Relaxed structures: TiSi2

In TiSi2, one Ti atom in 10 was replaced by Ta or W. All runs used one cell of 30 atoms, in which the atoms and the lattice relaxed.

Ta substituting for Ti in TiSi2 (Cmcm), 1 in 10, relaxed in r2SCAN (VASP):
30
Lattice="1.764 -6.7784 3.5742 -1.764 -6.7784 -3.5742 7.0518 0 -3.5722" pbc="T T T"
Si 5.273 -10.138 -4.466
Si 3.527 -7.564 -4.461
Ti 5.287 -5.373 -4.476
Si 5.267 -12.787 -2.671
Si 3.526 -10.169 -2.68
Si 7.052 -10.146 -2.665
Ti 1.764 -8.178 -2.681
Ti 5.287 -8.178 -2.678
Si 0.021 -6.013 -2.668
Si 3.526 -5.982 -2.68
Si 7.031 -6.013 -2.691
Si 1.762 -3.394 -2.676
Si 5.289 -3.394 -2.683
Ti 3.526 -1.403 -2.68
Ti 7.049 -1.4 -2.685
Ta 0 -12.135 -0.893
Ti 3.521 -12.149 -0.892
Si 5.286 -10.167 -0.893
Si 1.778 -10.138 -0.893
Si 0 -7.587 -0.893
Si 3.524 -7.564 -0.898
Si 7.042 -7.591 -0.892
Ti 1.764 -5.373 -0.883
Ti 5.295 -5.371 -0.893
Si 0 -3.39 -0.893
Si 3.53 -3.388 -0.892
Si 1.773 -0.813 -0.893
Ti 1.766 -8.179 0.9
Si 3.548 -6.009 0.886
Si 1.764 -3.367 0.88

Ta substituting for Ti in TiSi2 (Cmcm), 1 in 10, relaxed in LDA (VASP):
30
Lattice="1.7471 -6.6587 3.5465 -1.7471 -6.6587 -3.5465 6.9857 0 -3.5451" pbc="T T T"
Si 5.223 -9.954 -4.433
Si 3.493 -7.454 -4.427
Ti 5.236 -5.286 -4.444
Si 3.493 -9.992 -2.659
Ti 1.749 -8.024 -2.66
Ti 5.237 -8.024 -2.659
Si 3.493 -5.855 -2.659
Si 6.96 -5.886 -2.675
Si 1.746 -3.336 -2.654
Si 5.24 -3.336 -2.665
Ti 3.493 -1.37 -2.659
Ti 6.983 -1.366 -2.666
Si 5.212 -12.542 -2.647
Si 6.985 -9.964 -2.644
Si 0.026 -5.886 -2.643
Ta 0 -11.933 -0.887
Ti 3.487 -11.942 -0.884
Si 1.763 -9.954 -0.885
Si 5.234 -9.986 -0.886
Si 0 -7.479 -0.887
Si 3.492 -7.454 -0.892
Si 6.973 -7.48 -0.886
Ti 1.749 -5.286 -0.874
Ti 5.245 -5.283 -0.888
Si 0 -3.33 -0.887
Si 3.498 -3.327 -0.885
Si 1.76 -0.821 -0.886
Ti 1.75 -8.025 0.894
Si 3.52 -5.883 0.876
Si 1.748 -3.305 0.872

W substituting for Ti in TiSi2 (Cmcm), 1 in 10, relaxed in r2SCAN (VASP):
30
Lattice="1.7583 -6.7539 3.5709 -1.7583 -6.7539 -3.5709 7.0307 0 -3.5697" pbc="T T T"
Si 5.259 -10.099 -4.46
Si 3.52 -7.53 -4.458
Ti 5.279 -5.362 -4.466
Si 5.273 -12.732 -2.68
Si 3.515 -10.133 -2.678
Si 7.031 -10.12 -2.665
Ti 1.751 -8.154 -2.68
Ti 5.279 -8.154 -2.675
Si 0 -5.981 -2.684
Si 3.515 -5.953 -2.678
Si 7.03 -5.981 -2.671
Si 1.755 -3.389 -2.674
Si 5.275 -3.389 -2.681
Ti 3.515 -1.395 -2.678
Ti 7.03 -1.403 -2.683
Ti 3.505 -12.111 -0.9
W 0 -12.041 -0.893
Si 1.771 -10.099 -0.895
Si 5.273 -10.134 -0.895
Si 7.032 -7.577 -0.889
Si 0 -7.545 -0.893
Si 3.51 -7.53 -0.897
Ti 1.752 -5.362 -0.889
Ti 5.284 -5.357 -0.884
Si 0 -3.386 -0.893
Si 3.515 -3.38 -0.889
Si 1.757 -0.823 -0.896
Ti 1.759 -8.157 0.899
Si 3.516 -5.978 0.896
Si 1.758 -3.366 0.881

W substituting for Ti in TiSi2 (Cmcm), 1 in 10, relaxed in LDA (VASP):
30
Lattice="1.7409 -6.6351 3.5465 -1.7409 -6.6351 -3.5465 6.9608 0 -3.545" pbc="T T T"
Si 5.206 -9.915 -4.43
Si 3.485 -7.422 -4.426
Ti 5.224 -5.274 -4.437
Si 5.213 -12.492 -2.657
Si 3.48 -9.957 -2.659
Ti 1.735 -8 -2.661
Ti 5.226 -8 -2.657
Si 0.007 -5.859 -2.659
Si 6.954 -5.859 -2.659
Si 3.48 -5.828 -2.659
Si 1.738 -3.33 -2.654
Si 5.223 -3.33 -2.664
Ti 3.48 -1.361 -2.659
Ti 6.96 -1.367 -2.666
Si 6.96 -9.938 -2.644
Ti 3.47 -11.903 -0.891
W 0 -11.848 -0.887
Si 5.218 -9.953 -0.888
Si 1.754 -9.915 -0.888
Si 6.956 -7.467 -0.883
Si 0 -7.439 -0.887
Si 3.476 -7.422 -0.892
Ti 1.736 -5.274 -0.881
Ti 5.231 -5.268 -0.881
Si 0 -3.324 -0.887
Si 3.483 -3.318 -0.884
Si 1.745 -0.832 -0.889
Ti 1.741 -8.002 0.895
Si 3.489 -5.857 0.885
Si 1.741 -3.303 0.872
